Cubic MgScRhPd from first principles

The starting structure is a calculated one from the Alexandria database (agm001388377).

How was it computed?
r2SCAN: meta-GGA DFT (our DFT code), gave the structure
HSE06: hybrid DFT (our DFT code), at the r2SCAN geometry
PBEsol: plane-wave DFT (our DFT code), relaxed for itself
PET-MAD-S 1.6: machine-learned potential, relaxed for itself

Computing times, on virtual CPUs of a shared AMD EPYC server
Method | k-points | One run
r2SCAN (our DFT code) | 10×10×10 | 31 s on 1 CPU
r2SCAN (VASP) | 10×10×10 | not given
PBEsol (our DFT code) | 10×10×10 | 23 s on 1 CPU
r2SCAN+SOC (our DFT code) | 10×10×10 | 55 s on 1 CPU
HSE06 (our DFT code) | 10×10×10 | 48 s on 6 CPUs
HISS (our DFT code) | 10×10×10 | 50 s on 6 CPUs
PET-MAD-S 1.6 | n/a | under 1 s on 1 CPU
One run is the wall time to compute the 4-atom cell from scratch, at fixed geometry with those k-points, plus any analysis of its bands, orbitals and charges, which differs between methods.

The Fermi velocity is from interpolated bands, which at times puts it 10 to 20% too low. HSE06 tends to make a metal's bands too wide and its moments too large, so a GGA is often nearer to measurement. The density of states is a broadened average over interpolated bands, and can be 20% or more from the value at the Fermi level itself.

Where are the atoms?
The crystal is cubic (F-43m). Its primitive cell in POSCAR format:
MgScRhPd
1.0
0 3.1827 3.1827
3.1827 0 3.1827
3.1827 3.1827 0
Mg Sc Rh Pd
1 1 1 1
Direct
0.5 0.5 0.5
0 0 0
0.75 0.75 0.75
0.25 0.25 0.25

What does the calculation predict?
Property | r2SCAN | HSE06 | PBEsol | PET-MAD-S 1.6
Formation energy (eV/atom) | −0.855 | n/a | −0.798 | −0.851
Volume per atom (Å³) | 16.12 | n/a | 15.83 | 16.04
Bulk modulus (GPa) | n/a | n/a | 129 | 116
Density of states at E_F (states/eV per atom) | 0.48 | 0.42 | 0.50 | n/a
Shear modulus (GPa) | n/a | n/a | 39 | 42
Debye temperature from elasticity (K) | n/a | n/a | 307 | 321
Highest phonon at Γ (cm⁻¹) | n/a | n/a | 294 | 288
Mean Fermi velocity (10⁵ m/s) | 4.3 | 4.7 | 4.1 | n/a

It has no band gap in r2SCAN. It has none in HSE06 or HISS either.

What is known of its stability?
At 0 K, PBEsol finds no imaginary vibration at the zone centre.